Relaxed structures: V3Pd

In V3Pd, one Pd atom in 8 was replaced by Ag or Au. All runs used one cell of 32 atoms, in which the atoms and the lattice relaxed.

Ag substituting for Pd in V3Pd (Pm-3n), 1 in 8, relaxed in r2SCAN:
{"group": "Im-3", "cell": {"a": 9.577}, "sites": [["Ag", "2a", 0, 0, 0], ["Pd", "6b", 0, 0, 0.5], ["Pd", "8c", 0.25, 0.25, 0.25], ["V", "24g", 0, 0.1267, 0.252], ["V", "24g", 0, 0.3757, 0.2505]]}

Ag substituting for Pd in V3Pd (Pm-3n), 1 in 8, relaxed in PBEsol:
{"group": "Im-3", "cell": {"a": 9.515}, "sites": [["Ag", "2a", 0, 0, 0], ["Pd", "6b", 0, 0, 0.5], ["Pd", "8c", 0.25, 0.25, 0.25], ["V", "24g", 0, 0.1268, 0.2522], ["V", "24g", 0, 0.3752, 0.2505]]}

Au substituting for Pd in V3Pd (Pm-3n), 1 in 8, relaxed in r2SCAN:
{"group": "Im-3", "cell": {"a": 9.577}, "sites": [["Au", "2a", 0, 0, 0], ["Pd", "6b", 0, 0, 0.5], ["Pd", "8c", 0.25, 0.25, 0.25], ["V", "24g", 0, 0.1264, 0.2519], ["V", "24g", 0, 0.3756, 0.2502]]}

Au substituting for Pd in V3Pd (Pm-3n), 1 in 8, relaxed in PBEsol:
{"group": "Im-3", "cell": {"a": 9.515}, "sites": [["Au", "2a", 0, 0, 0], ["Pd", "6b", 0, 0, 0.5], ["Pd", "8c", 0.25, 0.25, 0.25], ["V", "24g", 0, 0.1265, 0.252], ["V", "24g", 0, 0.3754, 0.2502]]}
